Relaxed structures: ZrTi3Si3Ge

In ZrTi3Si3Ge, every Ti atom was replaced by Hf or Ta. Each began in the structure of ZrTi3Si3Ge, and the atoms and the lattice relaxed within its symmetry.

ZrTi3Si3Ge (Pm), relaxed in SG4 (VASP):
{"group": "Pm", "cell": {"a": 5.091, "b": 3.641, "c": 7.149, "beta": 110.54}, "sites": [["Ge", "1a", 0.3799, 0, 0.2967], ["Si", "1a", 0.3551, 0, 0.7854], ["Si", "1b", 0.0289, 0.5, 0.2194], ["Si", "1b", 0.0321, 0.5, 0.6979], ["Ti", "1a", 0.9177, 0, 0.4307], ["Ti", "1b", 0.4854, 0.5, 0.0661], ["Ti", "1b", 0.4889, 0.5, 0.5766], ["Zr", "1a", 0.906, 0, 0.9271]]}

ZrTi3Si3Ge (Pm), relaxed in vdW-DF-cx (SIESTA):
{"group": "Pm", "cell": {"a": 5.122, "b": 3.659, "c": 7.206, "beta": 110.57}, "sites": [["Ge", "1a", 0.3827, 0, 0.2974], ["Si", "1a", 0.3571, 0, 0.786], ["Si", "1b", 0.0254, 0.5, 0.2182], ["Si", "1b", 0.0298, 0.5, 0.6977], ["Ti", "1a", 0.919, 0, 0.431], ["Ti", "1b", 0.4851, 0.5, 0.0657], ["Ti", "1b", 0.4888, 0.5, 0.5768], ["Zr", "1a", 0.9061, 0, 0.9272]]}

ZrHf3Si3Ge (Pm), relaxed in PBEsol (GPAW):
{"group": "Pm", "cell": {"a": 5.263, "b": 3.748, "c": 7.42, "beta": 110.61}, "sites": [["Ge", "1a", 0.3669, 0, 0.2921], ["Hf", "1a", 0.9133, 0, 0.4298], ["Hf", "1b", 0.4898, 0.5, 0.068], ["Hf", "1b", 0.4921, 0.5, 0.5776], ["Si", "1a", 0.3557, 0, 0.7886], ["Si", "1b", 0.031, 0.5, 0.2088], ["Si", "1b", 0.0398, 0.5, 0.7095], ["Zr", "1a", 0.9054, 0, 0.9257]]}

ZrHf3Si3Ge (Pm), relaxed in SG4 (VASP):
{"group": "Pm", "cell": {"a": 5.256, "b": 3.742, "c": 7.406, "beta": 110.6}, "sites": [["Ge", "1a", 0.3657, 0, 0.292], ["Hf", "1a", 0.9128, 0, 0.4296], ["Hf", "1b", 0.4901, 0.5, 0.0682], ["Hf", "1b", 0.4922, 0.5, 0.5775], ["Si", "1a", 0.3548, 0, 0.7883], ["Si", "1b", 0.0324, 0.5, 0.2094], ["Si", "1b", 0.0407, 0.5, 0.7094], ["Zr", "1a", 0.9053, 0, 0.9256]]}

ZrHf3Si3Ge (Pm), relaxed in vdW-DF-cx (SIESTA):
{"group": "Pm", "cell": {"a": 5.284, "b": 3.762, "c": 7.457, "beta": 110.64}, "sites": [["Ge", "1a", 0.3692, 0, 0.2927], ["Hf", "1a", 0.9142, 0, 0.43], ["Hf", "1b", 0.4895, 0.5, 0.0674], ["Hf", "1b", 0.4924, 0.5, 0.5781], ["Si", "1a", 0.3573, 0, 0.7888], ["Si", "1b", 0.0284, 0.5, 0.2085], ["Si", "1b", 0.0379, 0.5, 0.7087], ["Zr", "1a", 0.9052, 0, 0.9257]]}

ZrTa3Si3Ge (Pm), relaxed in PBEsol (GPAW):
{"group": "Pm", "cell": {"a": 5.056, "b": 3.775, "c": 7.083, "beta": 110.36}, "sites": [["Ge", "1a", 0.3739, 0, 0.2938], ["Si", "1a", 0.3505, 0, 0.785], ["Si", "1b", 0.033, 0.5, 0.2153], ["Si", "1b", 0.0392, 0.5, 0.7055], ["Ta", "1a", 0.9208, 0, 0.432], ["Ta", "1b", 0.481, 0.5, 0.0614], ["Ta", "1b", 0.4906, 0.5, 0.5798], ["Zr", "1a", 0.9049, 0, 0.9272]]}

ZrTa3Si3Ge (Pm), relaxed in SG4 (VASP):
{"group": "Pm", "cell": {"a": 5.052, "b": 3.774, "c": 7.069, "beta": 110.34}, "sites": [["Ge", "1a", 0.3721, 0, 0.2934], ["Si", "1a", 0.3498, 0, 0.7848], ["Si", "1b", 0.0346, 0.5, 0.2158], ["Si", "1b", 0.0405, 0.5, 0.7056], ["Ta", "1a", 0.9197, 0, 0.4318], ["Ta", "1b", 0.4818, 0.5, 0.0621], ["Ta", "1b", 0.4909, 0.5, 0.5795], ["Zr", "1a", 0.9046, 0, 0.9269]]}

ZrTa3Si3Ge (Pm), relaxed in vdW-DF-cx (SIESTA):
{"group": "Pm", "cell": {"a": 5.077, "b": 3.787, "c": 7.13, "beta": 110.36}, "sites": [["Ge", "1a", 0.3763, 0, 0.2941], ["Si", "1a", 0.3516, 0, 0.785], ["Si", "1b", 0.0304, 0.5, 0.2151], ["Si", "1b", 0.0375, 0.5, 0.7052], ["Ta", "1a", 0.9223, 0, 0.4328], ["Ta", "1b", 0.4801, 0.5, 0.0598], ["Ta", "1b", 0.491, 0.5, 0.5808], ["Zr", "1a", 0.9048, 0, 0.9272]]}

ZrHf3Si3Ge (Pm), held on the lattice of ZrTi3Si3Ge, relaxed in r2SCAN (VASP):
{"group": "Pm", "cell": {"a": 5.12, "b": 3.654, "c": 7.232, "beta": 110.66}, "sites": [["Ge", "1a", 0.3641, 0, 0.2916], ["Hf", "1a", 0.9115, 0, 0.4293], ["Hf", "1b", 0.4913, 0.5, 0.0687], ["Hf", "1b", 0.4931, 0.5, 0.5776], ["Si", "1a", 0.353, 0, 0.7878], ["Si", "1b", 0.0346, 0.5, 0.2104], ["Si", "1b", 0.042, 0.5, 0.7093], ["Zr", "1a", 0.9044, 0, 0.9254]]}

ZrHf3Si3Ge (Pm), held on the lattice of ZrTi3Si3Ge, relaxed in PBEsol (GPAW):
{"group": "Pm", "cell": {"a": 5.092, "b": 3.643, "c": 7.155, "beta": 110.56}, "sites": [["Ge", "1a", 0.3642, 0, 0.2914], ["Hf", "1a", 0.9109, 0, 0.429], ["Hf", "1b", 0.4918, 0.5, 0.0691], ["Hf", "1b", 0.4939, 0.5, 0.5776], ["Si", "1a", 0.3544, 0, 0.7884], ["Si", "1b", 0.0335, 0.5, 0.2092], ["Si", "1b", 0.0412, 0.5, 0.71], ["Zr", "1a", 0.9041, 0, 0.9253]]}

ZrHf3Si3Ge (Pm), held on the lattice of ZrTi3Si3Ge, relaxed in SG4 (VASP):
{"group": "Pm", "cell": {"a": 5.091, "b": 3.641, "c": 7.149, "beta": 110.54}, "sites": [["Ge", "1a", 0.3632, 0, 0.2913], ["Hf", "1a", 0.9104, 0, 0.4289], ["Hf", "1b", 0.4921, 0.5, 0.0693], ["Hf", "1b", 0.4939, 0.5, 0.5774], ["Si", "1a", 0.3536, 0, 0.7881], ["Si", "1b", 0.0349, 0.5, 0.2098], ["Si", "1b", 0.042, 0.5, 0.7098], ["Zr", "1a", 0.904, 0, 0.9253]]}

ZrHf3Si3Ge (Pm), held on the lattice of ZrTi3Si3Ge, relaxed in vdW-DF-cx (SIESTA):
{"group": "Pm", "cell": {"a": 5.122, "b": 3.659, "c": 7.207, "beta": 110.57}, "sites": [["Ge", "1a", 0.3659, 0, 0.292], ["Hf", "1a", 0.9117, 0, 0.4293], ["Hf", "1b", 0.4915, 0.5, 0.0685], ["Hf", "1b", 0.4941, 0.5, 0.578], ["Si", "1a", 0.3556, 0, 0.7885], ["Si", "1b", 0.0314, 0.5, 0.209], ["Si", "1b", 0.0399, 0.5, 0.7093], ["Zr", "1a", 0.9041, 0, 0.9253]]}
